Relaxed structures from a DFT study of interstitial H in WS2 (P63/mmc)

They can include metastable forms and reference structures, such as a clean host or a free molecule. Learned potentials proposed many of the starting structures, and made any amorphous part.

A periodic cell (HS36W18, charge +1), relaxed in r2SCAN+rVV10:
55
Lattice="9.5115 0 0 4.7557 8.2372 0 0 0 12.4942" pbc="T T T"
S 1.572 0.924 1.571
S 4.742 0.925 1.573
S 7.91 0.924 1.572
S 3.157 3.672 1.571
S 6.325 3.671 1.571
S 9.497 3.673 1.572
S 4.741 6.416 1.571
S 7.912 6.417 1.572
S 11.082 6.417 1.573
W 3.154 1.838 3.131
W 6.32 1.838 3.132
W 9.493 1.836 3.125
W 4.737 4.582 3.132
W 7.904 4.582 3.131
W 11.081 4.582 3.132
W 6.321 7.325 3.131
W 9.493 7.327 3.132
W 12.664 7.325 3.132
S 1.574 0.923 4.686
S 4.741 0.925 4.691
S 7.912 0.925 4.687
S 3.158 3.671 4.691
S 6.325 3.672 4.692
S 9.497 3.672 4.687
S 4.742 6.414 4.692
S 7.912 6.416 4.691
S 11.083 6.416 4.691
H 9.454 1.828 6.562
S 3.17 1.841 7.808
S 6.314 1.84 7.811
S 4.743 4.585 7.819
S 7.898 4.594 7.804
S 11.092 4.593 7.808
S 6.33 7.312 7.803
S 9.496 7.328 7.813
S 12.663 7.317 7.809
S 9.494 1.839 7.918
W 1.618 0.898 9.37
W 4.745 0.931 9.372
W 7.874 0.902 9.376
W 3.158 3.671 9.376
W 6.335 3.67 9.376
W 9.498 3.724 9.372
W 4.746 6.423 9.376
W 7.91 6.414 9.372
W 11.09 6.414 9.372
S 3.161 1.837 10.94
S 6.319 1.836 10.942
S 9.499 1.838 10.895
S 4.743 4.584 10.933
S 7.909 4.59 10.943
S 11.085 4.587 10.941
S 6.332 7.323 10.941
S 9.495 7.326 10.931
S 12.663 7.322 10.942

A periodic cell (HS36W18, charge -1), relaxed in r2SCAN+rVV10:
55
Lattice="9.5115 0 0 4.7557 8.2372 0 0 0 12.4942" pbc="T T T"
S 1.604 0.905 1.581
S 4.777 0.903 1.582
S 7.945 0.903 1.581
S 6.362 3.65 1.579
S 9.537 3.647 1.575
S 3.197 3.654 1.583
S 4.779 6.396 1.582
S 7.946 6.397 1.582
S 11.116 6.397 1.579
W 3.187 1.818 3.14
W 6.356 1.817 3.141
W 9.529 1.818 3.14
W 4.777 4.563 3.146
W 7.945 4.559 3.14
W 11.114 4.561 3.138
W 6.359 7.308 3.147
W 9.529 7.307 3.142
W 12.699 7.304 3.14
S 1.607 0.907 4.702
S 4.775 0.905 4.703
S 7.947 0.903 4.7
S 6.365 3.648 4.702
S 9.535 3.65 4.701
S 3.191 3.651 4.702
S 4.777 6.397 4.706
S 7.947 6.393 4.701
S 11.118 6.395 4.7
S 3.176 1.821 7.834
S 6.381 1.827 7.79
S 9.55 1.808 7.834
S 11.134 4.538 7.836
S 4.782 4.562 7.841
S 7.954 4.562 7.826
S 6.373 7.314 7.844
S 9.548 7.28 7.797
S 12.713 7.294 7.819
W 4.793 0.89 9.298
W 1.622 0.927 9.428
W 7.942 0.898 9.369
W 3.19 3.628 9.427
W 6.378 3.637 9.38
W 9.536 3.645 9.391
W 4.788 6.402 9.394
W 7.972 6.398 9.384
W 11.123 6.386 9.368
S 6.327 1.798 10.924
S 9.501 1.815 10.947
S 4.797 4.564 10.949
S 7.947 4.562 10.942
S 9.54 7.344 10.922
S 12.694 7.306 10.937
S 11.108 4.562 10.961
S 6.373 7.298 10.953
S 3.063 1.902 11.114
H 2.058 2.501 12.035

A periodic cell (HS36W18, atomic moments summing to 0.8 μB), relaxed in r2SCAN+rVV10:
55
Lattice="9.5115 0 0 4.7557 8.2372 0 0 0 12.4942" pbc="T T T"
S 1.601 0.903 1.593
S 4.773 0.907 1.585
S 7.944 0.907 1.585
S 3.192 3.658 1.594
S 6.36 3.653 1.585
S 9.531 3.652 1.585
S 4.775 6.398 1.587
S 7.944 6.398 1.585
S 11.115 6.399 1.585
W 3.185 1.818 3.148
W 6.354 1.818 3.144
W 9.524 1.818 3.146
W 4.774 4.565 3.149
W 7.941 4.563 3.144
W 11.11 4.564 3.146
W 6.356 7.306 3.149
W 9.525 7.309 3.144
W 12.696 7.308 3.145
S 1.603 0.906 4.706
S 4.774 0.906 4.705
S 7.944 0.906 4.704
S 3.189 3.653 4.706
S 6.362 3.651 4.706
S 9.53 3.652 4.705
S 4.774 6.399 4.708
S 7.946 6.396 4.705
S 11.115 6.398 4.704
S 3.184 1.819 7.843
S 6.373 1.824 7.8
S 9.539 1.815 7.823
S 4.775 4.563 7.831
S 7.944 4.566 7.825
S 11.121 4.555 7.823
S 6.361 7.312 7.833
S 9.537 7.29 7.802
S 12.706 7.302 7.818
W 4.804 0.887 9.33
W 1.603 0.912 9.402
W 7.946 0.904 9.374
W 6.364 3.648 9.383
W 3.187 3.656 9.402
W 9.534 3.651 9.382
W 4.781 6.398 9.388
W 7.953 6.402 9.385
W 11.12 6.394 9.372
S 6.346 1.808 10.928
S 9.509 1.817 10.94
S 4.785 4.566 10.948
S 7.944 4.563 10.941
S 11.105 4.572 10.947
S 9.535 7.32 10.931
S 12.696 7.309 10.938
S 3.108 1.872 11.036
S 6.361 7.302 10.95
H 2.226 2.391 12.035

A periodic cell (HS36W18, charge +1), relaxed in r2SCAN+rVV10:
55
Lattice="9.5115 0 0 4.7557 8.2372 0 0 0 12.4942" pbc="T T T"
S 4.763 6.433 1.55
S 11.103 6.432 1.55
S 1.592 0.941 1.55
S 4.763 0.941 1.55
S 7.933 0.941 1.55
S 3.177 3.687 1.55
S 6.348 3.687 1.55
S 9.518 3.687 1.55
S 7.933 6.432 1.55
W 3.171 1.851 3.107
W 6.342 1.851 3.107
W 9.512 1.851 3.107
W 4.757 4.596 3.107
W 7.927 4.596 3.107
W 11.097 4.596 3.107
W 6.342 7.342 3.107
W 9.512 7.342 3.107
W 12.683 7.342 3.107
S 1.592 0.941 4.664
S 4.763 0.941 4.664
S 7.933 0.94 4.664
S 3.178 3.687 4.664
S 6.348 3.686 4.664
S 9.518 3.686 4.664
S 4.763 6.432 4.664
S 7.933 6.432 4.664
S 11.104 6.432 4.664
S 3.179 1.856 7.794
S 6.338 1.856 7.793
S 9.515 1.878 7.786
S 4.76 4.588 7.794
S 7.932 4.597 7.794
S 11.102 4.597 7.797
S 6.365 7.327 7.785
S 9.514 7.345 7.798
S 12.659 7.326 7.785
H 0.016 0.027 9.361
W 4.763 0.943 9.36
W 1.619 0.951 9.361
W 7.913 0.952 9.36
W 3.178 3.684 9.361
W 6.356 3.689 9.36
W 9.522 3.698 9.36
W 4.76 6.404 9.36
W 7.945 6.426 9.359
W 11.094 6.427 9.36
S 3.178 1.854 10.926
S 6.338 1.855 10.927
S 9.517 1.878 10.935
S 4.76 4.587 10.927
S 7.934 4.597 10.925
S 11.1 4.595 10.923
S 6.368 7.326 10.934
S 9.512 7.344 10.922
S 12.66 7.327 10.935

A periodic cell (HS36W18, atomic moments summing to 0.9 μB), relaxed in r2SCAN+rVV10:
55
Lattice="9.5115 0 0 4.7557 8.2372 0 0 0 12.4942" pbc="T T T"
S 6.348 3.697 1.53
S 1.588 0.892 1.578
S 4.767 0.898 1.577
S 7.925 0.901 1.58
S 3.18 3.625 1.571
S 9.508 3.627 1.577
S 11.104 6.319 1.558
S 4.768 6.381 1.571
S 7.928 6.39 1.567
W 3.171 1.802 3.135
W 9.509 1.8 3.139
W 6.335 1.951 3.139
W 11.095 4.514 3.138
W 4.766 4.551 3.137
W 7.914 4.563 3.136
W 9.511 7.244 3.135
W 12.683 7.245 3.138
W 6.344 7.293 3.137
H 11.095 8.221 3.131
S 1.591 0.892 4.695
S 4.765 0.896 4.695
S 7.924 0.898 4.698
S 3.18 3.623 4.702
S 9.507 3.628 4.697
S 6.349 3.703 4.745
S 11.102 6.32 4.715
S 4.769 6.382 4.705
S 7.93 6.391 4.704
S 3.174 1.831 7.822
S 6.345 1.833 7.821
S 9.517 1.832 7.822
S 4.76 4.578 7.822
S 7.93 4.578 7.822
S 11.101 4.576 7.823
S 6.345 7.323 7.823
S 9.517 7.324 7.822
S 12.686 7.324 7.822
W 1.596 0.921 9.38
W 4.767 0.923 9.38
W 7.936 0.924 9.38
W 3.181 3.667 9.381
W 6.351 3.667 9.38
W 9.522 3.667 9.38
W 4.767 6.413 9.38
W 7.937 6.414 9.38
W 11.107 6.412 9.38
S 3.175 1.831 10.939
S 6.346 1.833 10.939
S 9.516 1.832 10.939
S 4.76 4.578 10.939
S 7.931 4.578 10.938
S 11.101 4.576 10.938
S 6.347 7.323 10.939
S 9.517 7.323 10.938
S 12.686 7.324 10.937

A periodic cell (HS36W18, charge -1), relaxed in r2SCAN+rVV10:
55
Lattice="9.5115 0 0 4.7557 8.2372 0 0 0 12.4942" pbc="T T T"
H 4.726 8.181 0.075
S 1.58 0.917 1.532
S 7.953 0.904 1.523
S 9.513 3.67 1.549
S 4.754 6.455 1.512
S 4.761 0.924 1.553
S 3.181 3.669 1.554
S 6.335 3.665 1.556
S 7.93 6.409 1.55
S 11.093 6.409 1.553
W 3.172 1.834 3.119
W 6.344 1.828 3.119
W 9.51 1.826 3.096
W 4.754 4.59 3.122
W 7.919 4.573 3.107
W 11.095 4.569 3.108
W 6.332 7.329 3.095
W 9.503 7.325 3.109
W 12.686 7.327 3.096
S 1.584 0.921 4.663
S 4.762 0.915 4.673
S 7.938 0.918 4.664
S 3.175 3.673 4.674
S 6.338 3.665 4.668
S 9.512 3.664 4.663
S 4.76 6.426 4.665
S 7.925 6.41 4.664
S 11.097 6.409 4.662
S 3.169 1.828 7.822
S 6.343 1.827 7.821
S 9.507 1.815 7.821
S 4.755 4.575 7.823
S 7.929 4.573 7.817
S 11.092 4.567 7.812
S 6.33 7.32 7.821
S 9.506 7.323 7.812
S 12.683 7.318 7.821
W 1.584 0.912 9.388
W 4.764 0.914 9.375
W 7.934 0.909 9.39
W 3.172 3.668 9.377
W 6.348 3.664 9.377
W 9.514 3.652 9.368
W 4.757 6.413 9.389
W 7.925 6.41 9.368
W 11.097 6.407 9.366
S 3.174 1.83 10.932
S 6.338 1.829 10.935
S 4.755 4.568 10.936
S 7.93 4.575 10.93
S 11.089 4.572 10.932
S 9.508 7.316 10.932
S 9.512 1.799 10.961
S 6.323 7.33 10.956
S 12.687 7.322 10.955

A periodic cell (HS76W38, charge +1), relaxed in r2SCAN+rVV10:
115
Lattice="-11.0967 -8.2372 0 -12.6819 5.4914 0 -6.341 0 -12.4942" pbc="T T T"
S -15.85 -7.324 -10.935
S -23.78 -4.577 -10.935
S -20.611 -4.576 -10.936
S -17.438 -4.574 -10.934
S -14.265 -4.575 -10.936
S -25.363 -1.831 -10.935
S -22.194 -1.831 -10.935
S -19.024 -1.831 -10.935
S -15.852 -1.83 -10.935
S -12.681 -1.831 -10.935
S -9.512 -1.832 -10.935
S -23.778 0.915 -10.935
S -20.609 0.914 -10.935
S -17.438 0.913 -10.935
S -14.267 0.915 -10.935
S -11.099 0.915 -10.935
S -7.929 0.913 -10.934
S -19.024 3.658 -10.936
S -15.853 3.659 -10.935
W -17.437 -6.407 -9.381
W -14.263 -6.404 -9.374
W -25.365 -3.661 -9.374
W -22.195 -3.66 -9.373
W -19.027 -3.66 -9.374
W -15.847 -3.66 -9.374
W -12.679 -3.66 -9.373
W -23.778 -0.915 -9.373
W -20.608 -0.915 -9.373
W -17.437 -0.916 -9.373
W -14.265 -0.915 -9.373
W -11.095 -0.914 -9.373
W -7.925 -0.92 -9.373
W -22.192 1.83 -9.373
W -19.022 1.828 -9.373
W -15.852 1.829 -9.374
W -12.682 1.831 -9.373
W -9.515 1.834 -9.374
W -17.439 4.572 -9.374
S -15.849 -7.325 -7.819
S -20.612 -4.575 -7.812
S -17.438 -4.573 -7.819
S -14.264 -4.575 -7.812
S -11.096 -4.577 -7.811
S -25.362 -1.831 -7.813
S -22.194 -1.83 -7.812
S -19.024 -1.83 -7.812
S -15.851 -1.829 -7.812
S -12.681 -1.83 -7.812
S -9.512 -1.833 -7.812
S -20.608 0.914 -7.811
S -17.437 0.913 -7.812
S -14.267 0.915 -7.812
S -11.099 0.915 -7.812
S -7.929 0.913 -7.819
S -19.023 3.657 -7.812
S -15.852 3.658 -7.813
S -12.684 3.661 -7.812
H -17.469 -6.414 -5.949
S -14.245 -6.406 -4.695
S -11.088 -6.409 -4.69
S -22.189 -3.662 -4.687
S -12.681 -3.663 -4.688
S -9.515 -3.666 -4.69
S -19.033 -3.646 -4.694
S -15.839 -3.646 -4.695
S -20.607 -0.909 -4.69
S -17.436 -0.909 -4.691
S -14.264 -0.912 -4.691
S -11.101 -0.919 -4.689
S -7.933 -0.933 -4.692
S -4.747 -0.934 -4.694
S -19.022 1.832 -4.687
S -15.848 1.827 -4.691
S -12.684 1.829 -4.691
S -9.528 1.831 -4.693
S -14.259 4.572 -4.69
S -17.44 -6.409 -4.575
W -12.673 -7.323 -3.129
W -20.604 -4.579 -3.125
W -14.269 -4.579 -3.127
W -11.097 -4.581 -3.127
W -7.928 -4.575 -3.127
W -17.436 -4.525 -3.128
W -22.188 -1.831 -3.127
W -19.025 -1.826 -3.129
W -15.848 -1.827 -3.129
W -12.684 -1.832 -3.127
W -9.514 -1.838 -3.127
W -6.34 -1.828 -3.126
W -17.436 0.917 -3.128
W -14.266 0.914 -3.127
W -11.102 0.914 -3.127
W -7.971 0.888 -3.124
W -4.709 0.889 -3.128
W -15.848 3.655 -3.129
W -12.678 3.657 -3.127
S -14.253 -6.409 -1.56
S -11.09 -6.41 -1.564
S -22.189 -3.662 -1.565
S -19.025 -3.65 -1.559
S -15.846 -3.651 -1.559
S -12.682 -3.663 -1.566
S -9.514 -3.664 -1.564
S -6.339 -3.66 -1.566
S -20.605 -0.911 -1.564
S -17.436 -0.911 -1.566
S -14.266 -0.913 -1.564
S -11.099 -0.918 -1.565
S -7.932 -0.926 -1.557
S -4.746 -0.924 -1.56
S -15.849 1.829 -1.564
S -12.683 1.829 -1.563
S -9.522 1.829 -1.557
S -6.338 1.83 -1.603
S -14.261 4.574 -1.566

A periodic cell (HS76W38, charge -1), relaxed in r2SCAN+rVV10:
115
Lattice="-11.0967 -8.2372 0 -12.6819 5.4914 0 -6.341 0 -12.4942" pbc="T T T"
S -15.854 -7.325 -10.908
S -23.781 -4.575 -10.919
S -20.607 -4.576 -10.919
S -17.433 -4.579 -10.918
S -14.265 -4.574 -10.908
S -25.365 -1.83 -10.912
S -22.196 -1.829 -10.92
S -19.023 -1.831 -10.917
S -15.853 -1.83 -10.915
S -12.683 -1.832 -10.913
S -9.513 -1.83 -10.915
S -23.781 0.916 -10.915
S -20.61 0.916 -10.919
S -17.439 0.916 -10.917
S -14.269 0.915 -10.917
S -11.098 0.915 -10.917
S -7.926 0.915 -10.915
S -19.023 3.662 -10.914
S -15.855 3.663 -10.915
W -17.438 -6.405 -9.352
W -14.268 -6.406 -9.35
W -25.365 -3.661 -9.353
W -22.194 -3.66 -9.358
W -19.023 -3.661 -9.354
W -15.853 -3.661 -9.353
W -23.779 -0.915 -9.353
W -20.61 -0.915 -9.357
W -17.439 -0.915 -9.355
W -14.267 -0.914 -9.353
W -11.098 -0.914 -9.354
W -7.927 -0.915 -9.353
W -22.194 1.83 -9.354
W -19.025 1.83 -9.355
W -15.853 1.831 -9.354
W -12.683 1.832 -9.356
W -9.513 1.832 -9.356
W -12.68 -3.66 -9.346
W -17.439 4.574 -9.346
S -15.854 -7.322 -7.787
S -20.61 -4.575 -7.795
S -17.438 -4.575 -7.791
S -14.268 -4.575 -7.787
S -11.094 -4.577 -7.789
S -25.362 -1.831 -7.789
S -22.193 -1.831 -7.795
S -19.026 -1.83 -7.793
S -15.854 -1.829 -7.793
S -12.682 -1.827 -7.79
S -9.513 -1.831 -7.792
S -20.609 0.913 -7.794
S -17.44 0.916 -7.794
S -14.267 0.917 -7.793
S -11.098 0.918 -7.794
S -7.929 0.916 -7.792
S -19.027 3.658 -7.789
S -15.851 3.659 -7.789
S -12.681 3.662 -7.794
S -17.443 -6.414 -4.685
S -14.275 -6.407 -4.68
S -11.092 -6.405 -4.661
S -19.023 -3.681 -4.717
S -15.853 -3.662 -4.687
S -12.686 -3.658 -4.677
S -9.512 -3.669 -4.661
S -22.199 -3.645 -4.666
S -20.637 -0.9 -4.675
S -17.422 -0.907 -4.716
S -14.266 -0.908 -4.684
S -11.104 -0.912 -4.679
S -7.933 -0.919 -4.678
S -4.765 -0.921 -4.672
S -19.04 1.824 -4.665
S -15.861 1.835 -4.677
S -12.685 1.841 -4.674
S -9.52 1.835 -4.679
S -14.271 4.58 -4.675
W -19.018 -1.834 -3.213
W -12.695 -7.319 -3.117
W -20.6 -4.563 -3.126
W -17.445 -4.577 -3.134
W -14.274 -4.575 -3.12
W -11.11 -4.569 -3.105
W -7.949 -4.597 -3.073
W -22.189 -1.803 -3.074
W -15.858 -1.825 -3.134
W -12.69 -1.824 -3.116
W -9.523 -1.823 -3.118
W -6.353 -1.832 -3.111
W -17.446 0.9 -3.125
W -14.273 0.92 -3.119
W -11.103 0.918 -3.116
W -7.933 0.916 -3.12
W -4.765 0.917 -3.117
W -15.856 3.663 -3.114
W -12.689 3.669 -3.111
S -14.281 -6.402 -1.554
S -15.866 -3.655 -1.571
S -12.7 -3.652 -1.551
S -19.029 -3.617 -1.583
S -17.481 -0.934 -1.582
S -14.283 -0.911 -1.559
S -11.107 -0.909 -1.551
S -7.937 -0.91 -1.553
S -4.764 -0.914 -1.556
S -15.865 1.824 -1.561
S -12.688 1.834 -1.555
S -9.513 1.844 -1.563
S -6.353 1.839 -1.56
S -11.121 -6.395 -1.54
S -22.192 -3.668 -1.55
S -6.336 -3.66 -1.549
S -9.535 -3.646 -1.54
S -14.275 4.581 -1.55
S -20.759 -0.831 -1.376
H -9.075 -5.746 -0.455

A periodic cell (HS76W38, atomic moments summing to 0.8 μB), relaxed in r2SCAN+rVV10:
115
Lattice="-11.0967 -8.2372 0 -12.6819 5.4914 0 -6.341 0 -12.4942" pbc="T T T"
S -15.857 -7.327 -10.919
S -23.781 -4.576 -10.932
S -20.61 -4.576 -10.932
S -17.438 -4.577 -10.929
S -14.265 -4.571 -10.919
S -25.366 -1.83 -10.928
S -22.196 -1.83 -10.933
S -19.025 -1.831 -10.932
S -15.853 -1.83 -10.93
S -12.682 -1.83 -10.929
S -9.513 -1.83 -10.93
S -23.78 0.916 -10.93
S -20.61 0.915 -10.932
S -17.439 0.915 -10.931
S -14.268 0.915 -10.931
S -11.098 0.915 -10.931
S -7.928 0.915 -10.929
S -19.025 3.66 -10.929
S -15.855 3.66 -10.93
W -17.441 -6.406 -9.365
W -14.268 -6.407 -9.363
W -25.365 -3.661 -9.369
W -22.195 -3.66 -9.371
W -19.024 -3.66 -9.369
W -15.854 -3.66 -9.366
W -12.678 -3.658 -9.362
W -23.779 -0.914 -9.368
W -20.609 -0.915 -9.37
W -17.439 -0.915 -9.369
W -14.267 -0.914 -9.368
W -11.097 -0.914 -9.368
W -7.927 -0.915 -9.367
W -22.193 1.831 -9.368
W -19.024 1.83 -9.369
W -15.853 1.83 -9.369
W -12.683 1.832 -9.37
W -9.513 1.832 -9.369
W -17.439 4.572 -9.363
S -15.855 -7.323 -7.803
S -20.611 -4.575 -7.808
S -17.44 -4.575 -7.806
S -14.268 -4.575 -7.804
S -11.095 -4.577 -7.804
S -25.364 -1.831 -7.806
S -22.194 -1.831 -7.808
S -19.025 -1.83 -7.807
S -15.853 -1.829 -7.807
S -12.682 -1.828 -7.804
S -9.513 -1.831 -7.806
S -20.609 0.914 -7.807
S -17.439 0.915 -7.808
S -14.268 0.916 -7.807
S -11.098 0.917 -7.807
S -7.93 0.915 -7.806
S -19.026 3.658 -7.804
S -15.852 3.659 -7.805
S -12.683 3.662 -7.808
S -17.436 -6.416 -4.698
S -14.268 -6.411 -4.695
S -11.094 -6.411 -4.688
S -22.193 -3.658 -4.684
S -19.015 -3.681 -4.716
S -15.846 -3.666 -4.699
S -12.679 -3.663 -4.695
S -9.508 -3.665 -4.688
S -20.613 -0.915 -4.671
S -17.417 -0.914 -4.716
S -14.258 -0.915 -4.698
S -11.095 -0.914 -4.695
S -7.925 -0.919 -4.692
S -4.756 -0.922 -4.69
S -19.025 1.825 -4.685
S -15.852 1.827 -4.69
S -12.68 1.832 -4.691
S -9.512 1.831 -4.691
S -14.266 4.572 -4.692
W -18.993 -1.849 -3.186
W -12.688 -7.326 -3.132
W -20.603 -4.572 -3.132
W -17.433 -4.585 -3.14
W -14.265 -4.58 -3.134
W -11.101 -4.577 -3.13
W -7.934 -4.574 -3.111
W -22.202 -1.829 -3.11
W -15.843 -1.832 -3.141
W -12.679 -1.832 -3.132
W -9.514 -1.828 -3.132
W -6.342 -1.835 -3.127
W -17.44 0.906 -3.131
W -14.266 0.912 -3.132
W -11.097 0.914 -3.13
W -7.925 0.913 -3.132
W -4.757 0.911 -3.132
W -15.852 3.657 -3.129
W -12.682 3.659 -3.127
S -14.271 -6.408 -1.57
S -11.116 -6.407 -1.566
S -22.191 -3.672 -1.563
S -19.015 -3.651 -1.585
S -15.851 -3.662 -1.579
S -12.684 -3.661 -1.568
S -6.331 -3.661 -1.563
S -9.522 -3.649 -1.567
S -17.443 -0.93 -1.585
S -14.266 -0.918 -1.571
S -11.097 -0.913 -1.568
S -7.926 -0.914 -1.567
S -4.754 -0.917 -1.568
S -15.852 1.823 -1.57
S -12.682 1.828 -1.567
S -9.508 1.833 -1.572
S -6.34 1.829 -1.571
S -14.269 4.574 -1.565
S -20.693 -0.867 -1.472
H -8.893 -5.843 -0.469

A periodic cell (HS76W38, charge +1), relaxed in r2SCAN+rVV10:
115
Lattice="-11.0967 -8.2372 0 -12.6819 5.4914 0 -6.341 0 -12.4942" pbc="T T T"
S -15.853 -7.323 -10.931
S -23.779 -4.576 -10.93
S -20.609 -4.577 -10.931
S -17.438 -4.577 -10.931
S -14.268 -4.577 -10.931
S -25.365 -1.831 -10.931
S -22.194 -1.831 -10.931
S -19.024 -1.831 -10.931
S -15.853 -1.831 -10.93
S -12.683 -1.831 -10.93
S -9.512 -1.832 -10.93
S -23.779 0.914 -10.931
S -20.609 0.914 -10.931
S -17.439 0.914 -10.931
S -14.268 0.915 -10.93
S -11.098 0.915 -10.93
S -7.927 0.915 -10.931
S -19.024 3.66 -10.931
S -15.854 3.66 -10.931
W -17.438 -6.406 -9.37
W -14.267 -6.407 -9.37
W -25.364 -3.661 -9.37
W -22.193 -3.661 -9.369
W -19.023 -3.661 -9.37
W -15.852 -3.661 -9.37
W -12.682 -3.661 -9.369
W -23.778 -0.915 -9.37
W -20.608 -0.915 -9.37
W -17.438 -0.915 -9.37
W -14.267 -0.915 -9.369
W -11.097 -0.915 -9.369
W -7.926 -0.915 -9.369
W -22.193 1.83 -9.369
W -19.023 1.83 -9.37
W -15.853 1.83 -9.37
W -12.682 1.831 -9.369
W -9.511 1.831 -9.369
W -17.438 4.576 -9.37
S -15.853 -7.322 -7.809
S -20.609 -4.576 -7.808
S -17.438 -4.576 -7.809
S -14.268 -4.577 -7.809
S -11.097 -4.577 -7.808
S -25.364 -1.831 -7.809
S -22.194 -1.831 -7.808
S -19.023 -1.831 -7.808
S -15.853 -1.831 -7.808
S -12.683 -1.831 -7.808
S -9.512 -1.831 -7.809
S -20.608 0.914 -7.808
S -17.438 0.914 -7.809
S -14.268 0.915 -7.808
S -11.097 0.915 -7.808
S -7.927 0.915 -7.809
S -19.023 3.66 -7.809
S -15.853 3.66 -7.809
S -12.683 3.661 -7.808
S -17.438 -6.375 -4.696
S -14.26 -6.405 -4.689
S -11.098 -6.413 -4.682
S -22.189 -3.662 -4.683
S -19.025 -3.653 -4.685
S -15.851 -3.654 -4.684
S -12.686 -3.665 -4.682
S -9.52 -3.671 -4.683
S -20.611 -0.914 -4.683
S -17.438 -0.914 -4.682
S -14.268 -0.917 -4.685
S -11.105 -0.92 -4.683
S -7.954 -0.934 -4.694
S -4.727 -0.934 -4.696
S -19.025 1.821 -4.688
S -15.847 1.822 -4.683
S -12.679 1.826 -4.682
S -9.518 1.833 -4.689
S -14.257 4.571 -4.684
W -12.684 -7.329 -3.12
W -20.604 -4.578 -3.12
W -17.439 -4.558 -3.12
W -14.272 -4.579 -3.12
W -11.103 -4.584 -3.119
W -7.93 -4.577 -3.119
W -6.339 -1.861 -3.119
W -22.193 -1.833 -3.12
W -19.025 -1.826 -3.12
W -15.852 -1.828 -3.12
W -12.688 -1.835 -3.119
W -9.529 -1.844 -3.119
H -6.351 -0.002 -3.119
W -17.438 0.916 -3.119
W -14.264 0.909 -3.12
W -11.095 0.91 -3.12
W -7.951 0.928 -3.12
W -4.732 0.927 -3.12
W -15.834 3.648 -3.12
W -12.675 3.656 -3.12
S -14.26 -6.406 -1.551
S -11.098 -6.413 -1.557
S -22.189 -3.663 -1.557
S -19.025 -3.653 -1.555
S -15.851 -3.654 -1.555
S -12.685 -3.665 -1.557
S -9.519 -3.67 -1.555
S -6.342 -3.67 -1.55
S -20.61 -0.915 -1.556
S -17.438 -0.914 -1.557
S -14.267 -0.917 -1.555
S -11.105 -0.92 -1.556
S -15.846 1.823 -1.556
S -12.679 1.826 -1.557
S -14.256 4.571 -1.555
S -7.954 -0.934 -1.545
S -4.726 -0.934 -1.544
S -9.518 1.833 -1.55
S -6.34 1.862 -1.544

A periodic cell (HS36W18, charge +1), relaxed in r2SCAN+rVV10:
55
Lattice="9.5115 0 0 4.7557 8.2372 0 0 0 12.4942" pbc="T T T"
S 1.571 0.925 1.56
S 4.744 0.923 1.561
S 7.912 0.925 1.556
S 3.156 3.672 1.56
S 6.328 3.671 1.556
S 9.496 3.672 1.555
S 4.742 6.416 1.556
S 7.913 6.414 1.555
S 11.082 6.416 1.556
W 3.152 1.836 3.122
W 6.324 1.838 3.116
W 9.491 1.838 3.115
W 4.74 4.582 3.115
W 7.907 4.582 3.115
W 11.075 4.582 3.116
W 6.323 7.325 3.115
W 9.491 7.325 3.116
W 12.663 7.327 3.115
S 1.569 0.924 4.675
S 4.743 0.924 4.676
S 7.912 0.925 4.674
S 3.156 3.673 4.676
S 6.327 3.672 4.676
S 9.496 3.671 4.676
S 4.741 6.417 4.674
S 7.911 6.416 4.676
S 11.082 6.417 4.675
S 3.158 1.838 7.846
S 6.331 1.837 7.801
S 9.489 1.836 7.799
S 4.744 4.587 7.8
S 7.913 4.584 7.808
S 11.079 4.59 7.799
S 6.322 7.322 7.799
S 9.502 7.323 7.8
S 12.665 7.326 7.81
W 1.533 0.902 9.365
W 4.788 0.898 9.371
W 7.915 0.931 9.369
W 3.157 3.724 9.369
W 6.328 3.671 9.366
W 9.505 3.67 9.365
W 4.749 6.414 9.369
W 7.916 6.423 9.366
W 11.081 6.414 9.37
S 3.153 1.839 10.823
S 6.34 1.841 10.933
S 9.484 1.84 10.931
S 4.751 4.593 10.934
S 7.913 4.585 10.922
S 11.069 4.594 10.938
S 6.322 7.317 10.932
S 9.5 7.312 10.938
S 12.666 7.328 10.929
H 3.113 1.828 12.18

A periodic cell (HS36W18, charge +1), relaxed in HSE06:
55
Lattice="9.5115 0 0 4.7557 8.2372 0 0 0 12.4942" pbc="T T T"
S 1.571 0.923 1.581
S 4.74 0.924 1.583
S 7.909 0.923 1.582
S 3.155 3.671 1.582
S 6.324 3.67 1.582
S 9.496 3.672 1.582
S 4.739 6.415 1.581
S 7.91 6.415 1.583
S 11.081 6.416 1.583
W 3.154 1.838 3.131
W 6.321 1.838 3.132
W 9.494 1.836 3.125
W 4.737 4.582 3.132
W 7.904 4.582 3.131
W 11.081 4.582 3.132
W 6.321 7.325 3.131
W 9.493 7.327 3.132
W 12.664 7.325 3.132
S 1.572 0.922 4.676
S 4.74 0.924 4.681
S 7.911 0.924 4.677
S 3.156 3.67 4.681
S 6.324 3.671 4.682
S 9.496 3.671 4.677
S 4.741 6.414 4.682
S 7.91 6.415 4.681
S 11.082 6.415 4.681
H 9.454 1.828 6.562
S 3.171 1.842 7.818
S 6.315 1.841 7.821
S 4.744 4.585 7.829
S 7.9 4.595 7.814
S 11.094 4.594 7.818
S 6.331 7.313 7.813
S 9.497 7.329 7.823
S 12.664 7.318 7.819
S 9.495 1.84 7.929
W 1.618 0.898 9.37
W 4.744 0.931 9.372
W 7.873 0.902 9.376
W 3.158 3.671 9.376
W 6.335 3.67 9.376
W 9.498 3.724 9.372
W 4.746 6.423 9.376
W 7.91 6.414 9.372
W 11.09 6.414 9.372
S 3.162 1.838 10.93
S 6.32 1.837 10.932
S 9.5 1.839 10.885
S 4.744 4.585 10.923
S 7.91 4.591 10.933
S 11.086 4.588 10.931
S 6.333 7.324 10.931
S 9.496 7.327 10.921
S 12.664 7.323 10.932
